Relaxed structures: MoAl5

In MoAl5, one Al atom in 40 (site 1 of 3) was replaced by Be or Na. All runs used one cell of 48 atoms, in which the atoms and the lattice relaxed.

MoAl5 (P6322), relaxed in HSE12s:
{"group": "P6_322", "cell": {"a": 4.871, "c": 8.809}, "sites": [["Al", "2b", 0, 0, 0.25], ["Al", "2c", "1/3", "2/3", 0.25], ["Al", "6g", 0, 0.3384, 0], ["Mo", "2d", "1/3", "2/3", 0.75]]}

Be substituting for Al (site 1 of 3) in MoAl5 (P6322), 1 in 40, relaxed in r2SCAN:
{"group": "P312", "cell": {"a": 9.72, "c": 8.815}, "sites": [["Al", "1a", 0, 0, 0], ["Al", "1c", "1/3", "2/3", 0], ["Al", "1f", "2/3", "1/3", 0.5], ["Al", "3j", 0.0002, 0.5001, 0], ["Al", "3j", 0.3313, 0.1656, 0], ["Al", "3k", 0.0004, 0.5002, 0.5], ["Al", "3k", 0.1635, 0.327, 0.5], ["Al", "6l", 0.0003, 0.1646, 0.2549], ["Al", "6l", 0.168, 0.4985, 0.2509], ["Al", "6l", 0.332, 0, 0.7498], ["Al", "6l", 0.499, 0.1679, 0.2499], ["Be", "1b", 0, 0, 0.5], ["Mo", "1d", "1/3", "2/3", 0.5], ["Mo", "1e", "2/3", "1/3", 0], ["Mo", "3j", 0.1665, 0.3331, 0], ["Mo", "3k", 0.3342, 0.1671, 0.5]]}

Be substituting for Al (site 1 of 3) in MoAl5 (P6322), 1 in 40, relaxed in PBEsol:
{"group": "P312", "cell": {"a": 9.728, "c": 8.807}, "sites": [["Al", "1a", 0, 0, 0], ["Al", "1c", "1/3", "2/3", 0], ["Al", "1f", "2/3", "1/3", 0.5], ["Al", "3j", 0.0002, 0.5001, 0], ["Al", "3j", 0.3311, 0.1656, 0], ["Al", "3k", 0.0006, 0.5003, 0.5], ["Al", "3k", 0.1632, 0.3265, 0.5], ["Al", "6l", 0.0002, 0.1648, 0.2551], ["Al", "6l", 0.1686, 0.4984, 0.251], ["Al", "6l", 0.3316, 0, 0.7498], ["Al", "6l", 0.4989, 0.1683, 0.2498], ["Be", "1b", 0, 0, 0.5], ["Mo", "1d", "1/3", "2/3", 0.5], ["Mo", "1e", "2/3", "1/3", 0], ["Mo", "3j", 0.1665, 0.333, 0], ["Mo", "3k", 0.3341, 0.1671, 0.5]]}

Be substituting for Al (site 1 of 3) in MoAl5 (P6322), 1 in 40, relaxed in HSE06:
{"group": "P312", "cell": {"a": 9.731, "c": 8.806}, "sites": [["Al", "1a", 0, 0, 0], ["Al", "1c", "1/3", "2/3", 0], ["Al", "1f", "2/3", "1/3", 0.5], ["Al", "3j", 0.0002, 0.5001, 0], ["Al", "3j", 0.3311, 0.1656, 0], ["Al", "3k", 0.0005, 0.5003, 0.5], ["Al", "3k", 0.1632, 0.3264, 0.5], ["Al", "6l", 0, 0.3315, 0.7498], ["Al", "6l", 0.0002, 0.165, 0.2551], ["Al", "6l", 0.1686, 0.4984, 0.251], ["Al", "6l", 0.499, 0.1684, 0.2498], ["Be", "1b", 0, 0, 0.5], ["Mo", "1d", "1/3", "2/3", 0.5], ["Mo", "1e", "2/3", "1/3", 0], ["Mo", "3j", 0.1665, 0.3331, 0], ["Mo", "3k", 0.3344, 0.1672, 0.5]]}

Be substituting for Al (site 1 of 3) in MoAl5 (P6322), 1 in 40, relaxed in HSE12s:
{"group": "P312", "cell": {"a": 9.714, "c": 8.796}, "sites": [["Al", "1b", 0, 0, 0.5], ["Al", "1d", "1/3", "2/3", 0.5], ["Al", "1e", "2/3", "1/3", 0], ["Al", "3j", 0.0005, 0.5003, 0], ["Al", "3j", 0.1632, 0.3264, 0], ["Al", "3k", 0.0002, 0.5001, 0.5], ["Al", "3k", 0.3312, 0.1656, 0.5], ["Al", "6l", 0, 0.3314, 0.2498], ["Al", "6l", 0.0001, 0.165, 0.755], ["Al", "6l", 0.1686, 0.4984, 0.751], ["Al", "6l", 0.499, 0.1684, 0.7498], ["Be", "1a", 0, 0, 0], ["Mo", "1c", "1/3", "2/3", 0], ["Mo", "1f", "2/3", "1/3", 0.5], ["Mo", "3j", 0.3345, 0.1672, 0], ["Mo", "3k", 0.1665, 0.3331, 0.5]]}

Na substituting for Al (site 1 of 3) in MoAl5 (P6322), 1 in 40, relaxed in r2SCAN:
{"group": "P312", "cell": {"a": 9.781, "c": 8.861}, "sites": [["Al", "1a", 0, 0, 0], ["Al", "1c", "1/3", "2/3", 0], ["Al", "1f", "2/3", "1/3", 0.5], ["Al", "3j", 0.0002, 0.5001, 0], ["Al", "3j", 0.3332, 0.1666, 0], ["Al", "3k", 0.1676, 0.3352, 0.5], ["Al", "3k", 0.5006, 0.0012, 0.5], ["Al", "6l", 0.1679, 0.5006, 0.2494], ["Al", "6l", 0.1704, 0, 0.2496], ["Al", "6l", 0.3293, 0.0008, 0.7493], ["Al", "6l", 0.5027, 0.1674, 0.2491], ["Mo", "1d", "1/3", "2/3", 0.5], ["Mo", "1e", "2/3", "1/3", 0], ["Mo", "3j", 0.1671, 0.3341, 0], ["Mo", "3k", 0.3473, 0.1736, 0.5], ["Na", "1b", 0, 0, 0.5]]}

Na substituting for Al (site 1 of 3) in MoAl5 (P6322), 1 in 40, relaxed in PBEsol:
{"group": "P312", "cell": {"a": 9.791, "c": 8.849}, "sites": [["Al", "1a", 0, 0, 0], ["Al", "1c", "1/3", "2/3", 0], ["Al", "1f", "2/3", "1/3", 0.5], ["Al", "3j", 0.0003, 0.5001, 0], ["Al", "3j", 0.333, 0.1665, 0], ["Al", "3k", 0.1673, 0.3347, 0.5], ["Al", "3k", 0.5006, 0.0012, 0.5], ["Al", "6l", 0.1686, 0.5004, 0.2494], ["Al", "6l", 0.1707, 0, 0.25], ["Al", "6l", 0.3291, 0.0008, 0.7494], ["Al", "6l", 0.5024, 0.1679, 0.249], ["Mo", "1d", "1/3", "2/3", 0.5], ["Mo", "1e", "2/3", "1/3", 0], ["Mo", "3j", 0.167, 0.3339, 0], ["Mo", "3k", 0.3475, 0.1737, 0.5], ["Na", "1b", 0, 0, 0.5]]}

Na substituting for Al (site 1 of 3) in MoAl5 (P6322), 1 in 40, relaxed in HSE06:
{"group": "P312", "cell": {"a": 9.792, "c": 8.85}, "sites": [["Al", "1a", 0, 0, 0], ["Al", "1c", "1/3", "2/3", 0], ["Al", "1f", "2/3", "1/3", 0.5], ["Al", "3j", 0.0003, 0.5001, 0], ["Al", "3j", 0.3329, 0.1664, 0], ["Al", "3k", 0.1672, 0.3345, 0.5], ["Al", "3k", 0.5008, 0.0016, 0.5], ["Al", "6l", 0.0002, 0.1706, 0.2502], ["Al", "6l", 0.1684, 0.5003, 0.2495], ["Al", "6l", 0.3291, 0.0009, 0.7493], ["Al", "6l", 0.5026, 0.1678, 0.2489], ["Mo", "1d", "1/3", "2/3", 0.5], ["Mo", "1e", "2/3", "1/3", 0], ["Mo", "3j", 0.167, 0.334, 0], ["Mo", "3k", 0.3481, 0.174, 0.5], ["Na", "1b", 0, 0, 0.5]]}

Na substituting for Al (site 1 of 3) in MoAl5 (P6322), 1 in 40, relaxed in HSE12s:
{"group": "P312", "cell": {"a": 9.774, "c": 8.842}, "sites": [["Al", "1a", 0, 0, 0], ["Al", "1c", "1/3", "2/3", 0], ["Al", "1f", "2/3", "1/3", 0.5], ["Al", "3j", 0.0003, 0.5001, 0], ["Al", "3j", 0.3329, 0.1665, 0], ["Al", "3k", 0.1673, 0.3345, 0.5], ["Al", "3k", 0.5008, 0.0017, 0.5], ["Al", "6l", 0.0002, 0.1706, 0.2501], ["Al", "6l", 0.1684, 0.5003, 0.2495], ["Al", "6l", 0.3291, 0.0009, 0.7493], ["Al", "6l", 0.5026, 0.1679, 0.2489], ["Mo", "1d", "1/3", "2/3", 0.5], ["Mo", "1e", "2/3", "1/3", 0], ["Mo", "3j", 0.167, 0.3341, 0], ["Mo", "3k", 0.3481, 0.1741, 0.5], ["Na", "1b", 0, 0, 0.5]]}
